Relaxed structures: GeBiSbTe4

Biaxial strain was applied to a sheet of GeBiSbTe4 in its plane. Positive strain is tensile. Only the atoms relaxed in the strained cells.

A sheet of GeBiSbTe4, +0.5% biaxial strain in its plane, relaxed in PBE (VASP):
7
Lattice="4.3273 0 0 -2.1637 3.7476 0 0 0 24.0879" pbc="T T F"
Te 0 0 6.461
Bi 0 2.498 8.237
Te 2.164 1.249 10.358
Sb 0 0 12.357
Te 0 2.498 14.073
Ge 2.164 1.249 16.278
Te 0 0 17.664
